Relaxed structures: MnFe2Al3

In MnFe2Al3, a fraction x of the Al atoms was replaced by In. Every composition used one cell of 12 atoms with 6 of these sites, and the atoms and the lattice relaxed.

MnFe2Al3 (P4/mmm), spin-polarized, relaxed in HSE06 (doubtful):
{"group": "P4/mmm", "cell": {"a": 2.923, "c": 8.986}, "sites": [["Al", "1d", 0.5, 0.5, 0.5], ["Al", "2h", 0.5, 0.5, 0.2072], ["Fe", "2g", 0, 0, 0.3382], ["Mn", "1a", 0, 0, 0]]}

Mn2Fe4Al3In3 (I4/mmm), spin-polarized, relaxed in HSE12 (doubtful):
{"group": "I4/mmm", "cell": {"a": 4.013, "c": 24.94}, "sites": [["Al", "2a", 0, 0, 0], ["Al", "4e", 0, 0, 0.3392], ["Fe", "8g", 0, 0.5, 0.0821], ["In", "2b", 0, 0, 0.5], ["In", "4e", 0, 0, 0.163], ["Mn", "4d", 0, 0.5, 0.25]]}

Mn2Fe4AlIn5 (I4/mmm), spin-polarized, relaxed in r2SCAN:
{"group": "I4/mmm", "cell": {"a": 4.679, "c": 18.044}, "sites": [["Al", "2a", 0, 0, 0], ["Fe", "8g", 0, 0.5, 0.073], ["In", "2b", 0, 0, 0.5], ["In", "4e", 0, 0, 0.1572], ["In", "4e", 0, 0, 0.338], ["Mn", "4d", 0, 0.5, 0.25]]}

Mn2Fe4AlIn5 (I4/mmm), spin-polarized, relaxed in HSE12 (doubtful):
{"group": "I4/mmm", "cell": {"a": 4.953, "c": 17.741}, "sites": [["Al", "2a", 0, 0, 0], ["Fe", "8g", 0, 0.5, 0.0768], ["In", "2b", 0, 0, 0.5], ["In", "4e", 0, 0, 0.1592], ["In", "4e", 0, 0, 0.3363], ["Mn", "4d", 0, 0.5, 0.25]]}

MnFe2In3 (P4/mmm), spin-polarized, relaxed in r2SCAN:
{"group": "P4/mmm", "cell": {"a": 2.907, "c": 12.281}, "sites": [["Fe", "2g", 0, 0, 0.3341], ["In", "1d", 0.5, 0.5, 0.5], ["In", "2h", 0.5, 0.5, 0.171], ["Mn", "1a", 0, 0, 0]]}
